Trigonal RuNiCu from first principles

This crystal was built from CoNiCu (P3m1; itself made from Cu by substitution) by replacing Co by Ru.

Method
Structure relaxed by PBEsol in the program VASP. Relaxed separately: the machine-learned potential PET-OMat-S.

Computing times, on virtual CPUs of a shared server
Method | k-points | One run
PBEsol (VASP) | 18×18×6 | 83 s on 1 CPU
PET-OMat-S | n/a | under 1 s on 1 CPU
One run is the wall time to compute the 3-atom cell from scratch, at fixed geometry with those k-points, plus any analysis of its bands, orbitals and charges, which differs between methods.

The density of states is a broadened average over interpolated bands, and can be 20% or more from the value at the Fermi level itself. The properties listed below are for a state with no moment on Ni. The Fermi velocity is from interpolated bands, which at times puts it 10 to 20% too low.

Properties
Formation energy (eV/atom): PBEsol gives 0.175, PET-OMat-S gives 0.169
Volume per atom (Å³): PBEsol gives 11.91, PET-OMat-S gives 12.34
Bulk modulus (GPa): PET-OMat-S gives 198
Density of states at E_F (states/eV per atom): PBEsol gives 1.15
Mean Fermi velocity (10⁵ m/s): PBEsol gives 3.1

It has no band gap in PBEsol, and the states at the Fermi level are mainly Ni d and Ru d.

Stability
At 0 K, PET-OMat-S finds no imaginary vibration in a supercell of 48 atoms. In PBEsol it is unstable against its elements.

Structure
Trigonal, P3m1 (No. 156), with a = 2.578 Å, c = 6.207 Å
Ru 1c (2/3, 1/3, 0.676)
Ni 1a (0, 0, 0)
Cu 1b (1/3, 2/3, 0.324)